Relaxed structures: Ta2O5

One point defect at a time was put into Ta2O5: O vacancy (site 1 of 3); O vacancy (site 2 of 3); Ta interstitial. The perfect cell has 28 atoms. Its lattice was held, and the atoms relaxed.

A neutral O vacancy (site 1 of 3) in Ta2O5 (Cmmm), 28-atom cell, spin-polarized, relaxed in PBEsol (VASP):
27
Lattice="0 -7.731 0 1.9734 3.8655 6.4935 -7.6907 -3.8655 0.0599" pbc="T T T"
O -0.956 -7.786 0.816
O -0.956 -3.81 0.816
O -4.807 -7.71 0.872
O -4.807 -3.886 0.872
O -6.748 -9.664 1.289
O -2.819 -5.798 1.252
Ta -6.72 -7.732 1.411
Ta -2.884 -7.733 1.38
Ta -6.72 -3.864 1.411
Ta -2.884 -3.863 1.38
O -2.895 -1.933 1.378
O -6.715 -5.798 1.575
O -2.9 -7.684 3.271
O 0.964 -4.041 3.296
O -2.9 -3.913 3.271
O 0.964 0.176 3.296
Ta -2.87 -3.864 5.179
Ta 0.983 -3.81 5.157
O -2.698 -1.933 5.174
O 1.188 -1.933 5.161
Ta 0.983 -0.056 5.157
Ta -2.87 -0.001 5.179
O -2.951 -5.798 5.251
O -0.889 -3.983 5.621
O -0.889 0.117 5.621
O -4.78 -3.702 5.704
O -4.78 -0.164 5.704

A neutral Ta interstitial in Ta2O5 (Cmmm), 28-atom cell, relaxed in PBEsol (VASP):
29
Lattice="0 -7.731 0 1.9734 3.8655 6.4935 -7.6907 -3.8655 0.0599" pbc="T T T"
O -4.864 -8.127 0.643
O -4.88 -3.691 0.647
O -1.035 -3.97 0.793
O -1.04 -7.727 0.882
Ta -2.957 -3.87 1.33
Ta -6.64 -7.872 1.394
Ta -6.716 -3.875 1.399
O -2.985 -1.982 1.47
Ta -3.054 -7.78 1.583
O -6.859 -9.743 1.68
O -6.533 -5.865 1.656
O -3.686 -5.817 1.814
O -2.559 -3.916 3.219
Ta -5.246 -6.193 3.301
O -6.076 -4.081 3.332
O 0.905 -3.775 3.308
O -2.114 -0.02 3.274
O -3.633 -5.804 4.675
Ta -3.062 -0.034 4.95
O -3.043 -1.963 4.998
O 1.248 -2.011 4.994
O 0.787 1.862 4.985
Ta -2.906 -3.846 5.096
Ta 0.959 -0.024 5.178
Ta 0.923 -3.989 5.271
O -0.941 -0.154 5.684
O -1.019 -3.783 5.758
O -4.836 -3.723 5.826
O -4.885 -0.325 5.916
